La2Ga3Ge (Pmm2)

This crystal was derived from La2Zn3Ge (Pmm2) by replacing Zn by Ga.

The geometry is from r2SCAN (500 eV cutoff) under symmetry constraints. Values from PBEsol follow a separate relaxation.

Computing times, on virtual CPUs of a shared AMD EPYC server
Method | k-points | One run
r2SCAN | 9×9×5 | 98 s on 1 CPU
PBEsol | 9×9×5 | 54 s on 1 CPU
r2SCAN+SOC | 9×9×5 | 1.7 min on 2 CPUs
HSE06 | 7×7×4 | 73 s on 4 CPUs
One run is the wall time to compute the 6-atom cell from scratch, at fixed geometry with those k-points, plus any analysis of its bands, orbitals and charges, which differs between methods.

The plasma energy is the unscreened one, from the bands' slopes on the Fermi surface, which was sampled on a fine grid of its own, and not on the k-mesh. It is not the plasmon's energy, which is shifted by transitions between bands. Among metals that have been measured, Drude fits to optical data mostly come within 10% of such values for simple and noble metals. They are up to about 40% lower for transition metals and their compounds, and lower still for strongly correlated ones. The mean over directions is a root mean square. The product ρλ of resistivity and mean free path follows from the Fermi surface alone, which was sampled on a fine grid of its own, and not on the k-mesh. It assumes one mean free path λ for all electrons, and gives neither ρ nor λ by itself. The smaller it is, the less resistivity a thin film's or wire's surfaces add. As a guide to real films it is rough: among metals that have been measured, fits to resistivity against thickness match it for some, and are larger for most, at times tenfold. The mean over directions is a harmonic one.

data_La2Ga3Ge
_symmetry_space_group_name_H-M 'Pmm2'
_symmetry_Int_Tables_number 25
_cell_length_a 4.267
_cell_length_b 4.482
_cell_length_c 7.379
_cell_angle_alpha 90
_cell_angle_beta 90
_cell_angle_gamma 90
loop_
_atom_site_label
_atom_site_fract_x
_atom_site_fract_y
_atom_site_fract_z
Ga1 0 0.5 0.6764
Ga2 0 0.5 0.3444
Ga3 0.5 0.5 0.1862
Ge1 0.5 0.5 0.8512
La1 0 0 0.0105
La2 0.5 0 0.5193

Property | Method and value
Formation energy (eV/atom) | r2SCAN gives −0.852, PBEsol gives −0.774
Volume per atom (Å³) | r2SCAN gives 23.52, PBEsol gives 22.71
Drude plasma energy (mean over directions), in eV | r2SCAN gives 3.52, PBEsol gives 3.53
Resistivity times mean free path, ρλ (mean over directions), in 10⁻¹⁶ Ω m² | r2SCAN gives 22.1, PBEsol gives 20.9

It has no band gap in r2SCAN, and the states at the Fermi level are mainly La d and Ga p. It has none in HSE06 either.

At 0 K, PBEsol finds an imaginary vibration in a supercell of 108 atoms, which may only come from too few k-points.